Relaxed structures: GeC

Biaxial strain was applied to GeC in the (0001) plane. Positive strain is tensile. The atoms and the rest of the lattice relaxed, so that the only stress is the imposed one.

GeC (P63mc), relaxed in PBEsol (GPAW):
{"group": "P6_3mc", "cell": {"a": 3.228, "c": 5.311}, "sites": [["C", "2b", "1/3", "2/3", 0.5626], ["Ge", "2b", "1/3", "2/3", 0.9374]]}

GeC (P63mc), -1% biaxial strain in the (0001) plane, relaxed in PBEsol (GPAW):
{"group": "P6_3mc", "cell": {"a": 3.196, "c": 5.324}, "sites": [["C", "2b", "1/3", "2/3", 0.5634], ["Ge", "2b", "1/3", "2/3", 0.9366]]}

GeC (P63mc), +1% biaxial strain in the (0001) plane, relaxed in PBEsol (GPAW):
{"group": "P6_3mc", "cell": {"a": 3.261, "c": 5.299}, "sites": [["C", "2b", "1/3", "2/3", 0.5619], ["Ge", "2b", "1/3", "2/3", 0.9381]]}

GeC (P63mc), +2% biaxial strain in the (0001) plane, relaxed in PBEsol (GPAW):
{"group": "P6_3mc", "cell": {"a": 3.293, "c": 5.288}, "sites": [["C", "2b", "1/3", "2/3", 0.5613], ["Ge", "2b", "1/3", "2/3", 0.9387]]}

GeC (P63mc), +2% biaxial strain in the (0001) plane, other dimensions held, relaxed in PBEsol (GPAW):
{"group": "P6_3mc", "cell": {"a": 3.293, "c": 5.311}, "sites": [["C", "2b", "1/3", "2/3", 0.5616], ["Ge", "2b", "1/3", "2/3", 0.9384]]}
